Relaxed structures: MgZnGe2O6

One point defect at a time was put into MgZnGe2O6: Ge-on-Mg antisite; Zn vacancy. The perfect cell has 40 atoms. Its lattice was held, and the atoms relaxed.

A neutral Ge-on-Mg antisite in MgZnGe2O6 (R3), 40-atom cell, relaxed in PBEsol (VASP):
{"group": "R3", "cell": {"a": 9.942, "c": 13.829}, "sites": [["Ge", "3a", 0, 0, 0.1509], ["Ge", "3a", 0, 0, 0.365], ["Ge", "3a", 0, 0, 0.8449], ["Ge", "9b", 0.001, 0.5007, 0.8443], ["Ge", "9b", 0.1684, 0.8315, 0.4895], ["Mg", "9b", 0.0007, 0.5009, 0.3601], ["O", "9b", 0.0073, 0.3175, 0.5813], ["O", "9b", 0.0087, 0.8196, 0.5781], ["O", "9b", 0.0097, 0.8496, 0.2391], ["O", "9b", 0.0198, 0.1747, 0.0892], ["O", "9b", 0.0215, 0.6725, 0.0896], ["O", "9b", 0.1434, 0.4689, 0.0922], ["O", "9b", 0.156, 0.009, 0.7594], ["O", "9b", 0.1751, 0.1506, 0.9134], ["Zn", "3a", 0, 0, 0.6337], ["Zn", "9b", 0.0022, 0.5005, 0.6325]]}

A neutral Zn vacancy in MgZnGe2O6 (R3), 40-atom cell, spin-polarized, relaxed in PBEsol (VASP):
{"group": "R3", "cell": {"a": 9.942, "c": 13.829}, "sites": [["Ge", "3a", 0, 0, 0.1518], ["Ge", "3a", 0, 0, 0.8391], ["Ge", "9b", 0.0007, 0.5, 0.845], ["Ge", "9b", 0.0017, 0.5028, 0.1543], ["Mg", "3a", 0, 0, 0.3585], ["Mg", "9b", 0.0143, 0.5061, 0.3574], ["O", "9b", 0.0069, 0.317, 0.5804], ["O", "9b", 0.0092, 0.8112, 0.5766], ["O", "9b", 0.0128, 0.8564, 0.2449], ["O", "9b", 0.0164, 0.1758, 0.0914], ["O", "9b", 0.02, 0.677, 0.0882], ["O", "9b", 0.1567, 0.4808, 0.0915], ["O", "9b", 0.1634, 0.015, 0.7621], ["O", "9b", 0.1733, 0.1525, 0.9134], ["Zn", "9b", 0.0021, 0.5008, 0.6345]]}
